Crystal record: NiAgCo3 (Cm)

This crystal was derived from NiAgCu3 (Cm; itself made from Cu by substitution) by replacing Cu by Co.

Method
Quantum ESPRESSO relaxed the cell in PBEsol, with GBRV 1.5 ultrasoft PBEsol pseudopotentials, cutoffs of 50 Ry for the orbitals and 400 Ry for the density, and Gaussian smearing of 0.1 eV. A copy was also relaxed with the machine-learned potential MACE-MPA-0.

Computing times, on virtual CPUs of a shared Intel Xeon server
Method | k-points | One run
PBEsol (Quantum ESPRESSO) | 15×15×15 | 13 min on 16 CPUs
MACE-MPA-0 | n/a | under 1 s on 1 CPU
One run is the wall time to compute the 5-atom cell from scratch, at fixed geometry with those k-points, plus any analysis of its bands, orbitals and charges, which differs between methods.

The density of states is a broadened average over interpolated bands, and can be 20% or more from the value at the Fermi level itself. The spins were started parallel, and another order may lie lower.

Properties
Property | Method and value
Formation energy (eV/atom) | PBEsol gives 0.219, MACE-MPA-0 gives 0.220
Spin moment per atom (μB) | PBEsol gives 1.13
Volume per atom (Å³) | PBEsol gives 11.71, MACE-MPA-0 gives 12.41
Bulk modulus (GPa) | MACE-MPA-0 gives 162
Density of states at E_F (states/eV per atom) | PBEsol gives 0.86

It has no band gap in PBEsol, and the states at the Fermi level are mainly Co d.

Stability
At 0 K, MACE-MPA-0 finds no imaginary vibration in a supercell of 80 atoms. In PBEsol it is unstable against its elements.

Structure
Monoclinic, Cm (No. 8), with a = 8.519 Å, b = 2.561 Å, c = 6.326 Å, β = 122.0°
Ni 2a (0.784, 0, 0.188)
Co 2a (0.990, 0, 0.970), 2a (0.208, 0, 0.826), 2a (0.419, 0, 0.618)
Ag 2a (0.599, 0, 0.399)